Relaxed structures: SnSi3O8

In SnSi3O8, every Sn atom was replaced by C or Zr. Each began in the structure of SnSi3O8, and the atoms and the lattice relaxed within its symmetry.

SnSi3O8 (Fmm2), unstable to distortion according to a learned potential, relaxed in PBE (VASP):
{"group": "Fmm2", "cell": {"a": 5.453, "b": 13.044, "c": 13.723}, "sites": [["O", "8b", 0.25, 0.25, 0.0157], ["O", "8c", 0, 0.1007, 0.0961], ["O", "8c", 0, 0.1262, 0.9008], ["O", "8d", 0.2381, 0, 0.2341], ["Si", "4a", 0, 0, 0.1656], ["Si", "8c", 0, 0.1821, 0.0073], ["Sn", "4a", 0, 0, 0.8264]]}

CSi3O8 (Fmm2), unstable to distortion according to a learned potential, relaxed in PBE (VASP):
{"group": "Fmm2", "cell": {"a": 5.058, "b": 12.474, "c": 11.978}, "sites": [["C", "4a", 0, 0, 0.1741], ["O", "8b", 0.25, 0.25, 0.0127], ["O", "8c", 0, 0.0924, 0.1117], ["O", "8c", 0, 0.1066, 0.8881], ["O", "8d", 0.226, 0, 0.2406], ["Si", "4a", 0, 0, 0.8104], ["Si", "8c", 0, 0.1718, 0.0047]]}

ZrSi3O8 (Fmm2), unstable to distortion according to a learned potential, relaxed in PBE (VASP):
{"group": "Fmm2", "cell": {"a": 5.487, "b": 13.023, "c": 14.034}, "sites": [["O", "8b", 0.25, 0.25, 0.0154], ["O", "8c", 0, 0.1022, 0.096], ["O", "8c", 0, 0.1212, 0.9062], ["O", "8d", 0.2336, 0, 0.2326], ["Si", "4a", 0, 0, 0.162], ["Si", "8c", 0, 0.1826, 0.0075], ["Zr", "4a", 0, 0, 0.8225]]}
